Tetragonal Al4NP3 from first principles

Al4NP3 was built from Ga4NP3 (P-4m2; itself made from GaP by substitution) by replacing Ga by Al.

VASP relaxed the cell in r2SCAN, with PBE PAW potentials (N, Al, P), a 520 eV cutoff, Gaussian smearing of 0.02 eV. That geometry also served for G0W0@r2SCAN (VASP).

Computing times, on virtual CPUs of a shared Intel Xeon server
Method | k-points | One run
r2SCAN (VASP) | 7×7×3 | not given
r2SCAN+D3(BJ) (GPAW) | 7×7×3 | 3 min on 2 CPUs
HSE06 (VASP) | 4×4×2 | not given
ωB97X (VASP) | 4×4×2 | not given
G0W0@r2SCAN (VASP) | 4×4×2 | not given
evGW@r2SCAN (VASP) | 3×3×1 | not given
One run is the wall time to compute the 8-atom cell from scratch, at fixed geometry with those k-points, plus any analysis of its bands, orbitals and charges, which differs between methods.

The G0W0@r2SCAN gap is rough, as its basis and k-mesh aren't fully converged. The formation energy's elemental references include orthorhombic P. A mobility here is the drift mobility that phonons alone allow, with no impurities, defects or alloy disorder; a Hall mobility can be 0.6 to 2 times that. It is from the Boltzmann equation at the r2SCAN geometry, with bands fitted to a separate HSE06 run and spin–orbit coupling added. The phonons and couplings are PBEsol's, as the program for them takes no meta-GGA. The phonons are adjusted to match the speeds of sound and zone-centre vibrations of r2SCAN (VASP), and PBEsol's permittivity is lowered by a rule tuned to measured ones. In tests with r2SCAN the mobility was 0.7 to 1.2 times the highest measured one for the purest crystals (Si, Ge, GaAs and InP). Across 33 crystals this ratio was typically 1.3, as it was with PBEsol, and between 0.8 and 5 in four cases out of five. A change of under about 10% can be numerical. For electrons, two kinds of valley lie so close in energy that HSE06's usual error could change the mobility greatly.

The crystal is tetragonal (P-4m2). Its primitive cell in POSCAR format:
Al4NP3
1.0
3.6926 0 0
0 3.6926 0
0 0 10.1918
N P Al
1 3 4
Direct
0.5 0.5 0
0.5 0.5 0.5
0 0 0.7786
0 0 0.2214
0 0.5 0.0826
0.5 0 0.36
0 0.5 0.64
0.5 0 0.9174

Band gap (eV): r2SCAN gives 1.46, G0W0@r2SCAN gives 2.09
Formation energy (eV/atom): r2SCAN gives −0.777
Volume per atom (Å³): r2SCAN gives 17.37
Electron mobility at 300 K (mean over directions), in cm²/(V s): r2SCAN gives 755

In r2SCAN the gap is direct; the valence edge is mainly P p. evGW@r2SCAN tends to overestimate gaps. The self-consistent evGW@r2SCAN in the program VASP gives a band gap of 2.29 eV. ωB97X typically makes a semiconductor's gap 4.2 eV too wide. The hybrid ωB97X in the program VASP disagrees on the band gap, giving 6.51 eV. The tight-binding model GFN1-xTB disagrees on the volume per atom, giving 19.07 Å³.

At 0 K, r2SCAN finds no imaginary vibration at the zone centre.